Relaxed structures: Hf2Ti6C5

One point defect at a time was put into Hf2Ti6C5: Ti vacancy (site 3 of 4); Ti-on-Hf antisite (4-fold site). The perfect cell has 26 atoms. Its lattice was held, and the atoms relaxed.

A neutral Ti vacancy (site 3 of 4) in Hf2Ti6C5 (Cm), 26-atom cell, relaxed in r2SCAN:
25
Lattice="0 -6.2059 0 5.3914 3.103 0.0262 -1.6732 3.103 10.1539" pbc="T T T"
C 2.701 1.508 0.036
Ti 1.87 -0.023 1.18
Hf 1.898 -3.029 1.285
Ti 4.399 1.632 1.317
C 3.471 0.071 2.631
C 3.627 3.049 2.634
Hf 0.018 -3.101 3.796
Ti 2.858 -1.619 3.807
Ti -0.056 0.006 3.801
Ti 2.809 1.618 3.875
C -0.827 -1.503 5.075
C 1.882 3.122 5.144
C 4.556 4.611 5.079
Ti 0.879 -1.593 6.346
Ti 0.872 1.602 6.328
Ti 3.731 3.104 6.3
Hf 3.679 0.005 6.373
C 0.066 -0.011 7.6
C 0.144 3.102 7.626
Ti -0.666 -1.622 8.904
Hf 1.926 0.024 8.946
Ti -0.678 1.591 8.857
Ti 1.84 3.078 8.945
C 0.985 1.614 10.097
C -1.585 2.981 10.141

A neutral Ti vacancy (site 3 of 4) in Hf2Ti6C5 (Cm), 26-atom cell, relaxed in PBEsol:
25
Lattice="0 -6.1604 0 5.3487 3.0802 0.0286 -1.6553 3.0802 10.0774" pbc="T T T"
C 2.68 1.497 0.034
Ti 1.851 -0.022 1.178
Hf 1.877 -3.006 1.279
Ti 4.362 1.612 1.31
C 3.455 0.072 2.6
C 3.606 3.033 2.609
Hf 0.022 -3.081 3.767
Ti 2.833 -1.609 3.782
Ti -0.049 0.001 3.773
Ti 2.793 1.603 3.853
C -0.817 -1.492 5.037
C 4.522 4.573 5.045
C 1.872 3.096 5.101
Ti 0.873 -1.582 6.299
Hf 3.643 0.003 6.327
Ti 0.867 1.587 6.28
Ti 3.699 3.08 6.261
C 0.066 -0.008 7.547
C 0.145 3.08 7.57
Ti -0.66 -1.609 8.842
Ti -0.669 1.583 8.788
Hf 1.914 0.022 8.875
Ti 1.831 3.062 8.87
C 0.991 1.606 10.029
C -1.565 2.967 10.071

A neutral Ti-on-Hf antisite (4-fold site) in Hf2Ti6C5 (Cm), 26-atom cell, relaxed in r2SCAN:
26
Lattice="0 -6.2059 0 5.3914 3.103 0.0262 -1.6732 3.103 10.1539" pbc="T T T"
C 2.707 -1.511 0.021
C 2.707 1.511 0.021
C 0.043 0 0.057
Ti 1.884 0 1.211
Hf 1.812 -3.103 1.308
Ti 4.414 -1.601 1.297
Ti 4.414 1.601 1.297
C 3.623 0 2.571
C 3.655 3.103 2.576
Ti 2.848 -1.608 3.833
Ti -0.041 0 3.82
Ti 2.848 1.608 3.833
Ti -0.008 -3.103 3.89
C -0.822 -1.523 5.046
C -0.822 1.523 5.046
C 1.847 -3.103 5.08
Ti 0.863 -1.606 6.327
Ti 0.863 1.606 6.327
Ti 3.714 3.103 6.271
Hf 3.682 0 6.354
C 0.026 0 7.602
C 0.127 3.103 7.63
Ti -0.677 -1.614 8.904
Hf 1.905 0 8.917
Ti -0.677 1.614 8.904
Ti 1.822 3.103 8.927

A neutral Ti-on-Hf antisite (4-fold site) in Hf2Ti6C5 (Cm), 26-atom cell, relaxed in PBEsol:
26
Lattice="0 -6.1604 0 5.3487 3.0802 0.0286 -1.6553 3.0802 10.0774" pbc="T T T"
C 2.687 -1.499 0.023
C 2.687 1.499 0.023
C 0.046 0 0.058
Ti 1.87 0 1.209
Hf 1.789 -3.08 1.302
Ti 4.381 -1.588 1.289
Ti 4.381 1.588 1.289
C 3.599 0 2.553
C 3.627 3.08 2.558
Ti 2.826 -1.595 3.806
Ti -0.031 0 3.787
Ti 2.826 1.595 3.806
Ti -0.006 -3.08 3.86
C 1.834 -3.08 5.041
C -0.813 -1.512 5.007
C -0.813 1.512 5.007
Ti 3.683 3.08 6.228
Ti 0.858 -1.593 6.28
Hf 3.646 0 6.311
Ti 0.858 1.593 6.28
C 0.028 0 7.544
C 0.129 3.08 7.574
Ti -0.667 -1.601 8.839
Hf 1.897 0 8.848
Ti -0.667 1.601 8.839
Ti 1.82 3.08 8.857
